Relaxed structures from a DFT study of SiGe (F-43m) with Bi on 3.12% of the Si sites (7.3×10²⁰ cm⁻³); ordered alloy, periodic array of neutral dopants, at the undoped r2SCAN lattice

They can include metastable forms, forms that only their symmetry keeps from distorting, and reference structures, such as a clean host or a free molecule. Many lattices were held, and may come from another functional.

A doped cell (1 Bi, 32 Ge and 31 Si atoms), relaxed in r2SCAN on the undoped crystal's lattice:
64
Lattice="11.0936 0 0 0 11.0936 0 0 0 11.0936" pbc="T T T"
Ge 0 0 0
Ge 2.773 8.321 0
Si 6.947 1.346 1.346
Si 9.747 4.147 1.346
Si 4.12 4.173 1.346
Si 6.92 6.974 1.346
Si 1.386 1.384 1.384
Si 1.387 6.936 1.384
Si 4.157 9.706 1.384
Si 9.71 9.707 1.384
Ge 5.39 2.616 2.616
Ge 8.477 5.704 2.616
Ge 0.009 2.774 2.774
Ge 2.765 5.546 2.774
Ge 0.018 8.338 2.768
Ge 5.547 8.329 2.774
Ge 2.756 11.076 2.768
Ge 8.32 11.085 2.774
Si 9.747 1.346 4.147
Si 4.12 6.974 4.147
Si 4.12 1.346 4.173
Si 1.387 4.16 4.16
Bi 6.933 4.16 4.16
Si 9.747 6.974 4.173
Si 1.387 9.707 4.16
Si 6.933 9.707 4.16
Ge 2.765 2.774 5.546
Ge 0.009 5.546 5.546
Ge 8.32 8.329 5.546
Ge 5.547 11.085 5.546
Ge 2.756 8.338 5.553
Ge 0.018 11.076 5.553
Ge 8.477 2.616 5.704
Ge 5.39 5.704 5.704
Si 1.387 1.384 6.936
Si 1.386 6.936 6.936
Si 4.157 9.707 6.936
Si 9.71 9.706 6.936
Si 6.92 1.346 6.974
Si 4.12 4.147 6.974
Si 9.747 4.173 6.974
Si 6.947 6.974 6.974
Ge 2.773 0 8.321
Ge 0.018 2.768 8.338
Ge 5.547 2.774 8.329
Ge 8.32 5.546 8.329
Ge 2.756 5.553 8.338
Ge 0 8.321 8.321
Ge 5.541 8.338 8.338
Ge 8.326 11.076 8.338
Si 4.157 1.384 9.706
Si 9.71 1.384 9.707
Si 1.387 4.16 9.707
Si 6.933 4.16 9.707
Si 4.157 6.936 9.707
Si 9.71 6.936 9.706
Si 1.387 9.707 9.707
Si 6.933 9.707 9.707
Ge 2.756 2.768 11.076
Ge 8.32 2.774 11.085
Ge 5.547 5.546 11.085
Ge 0.018 5.553 11.076
Ge 8.326 8.338 11.076
Ge 5.541 11.076 11.076
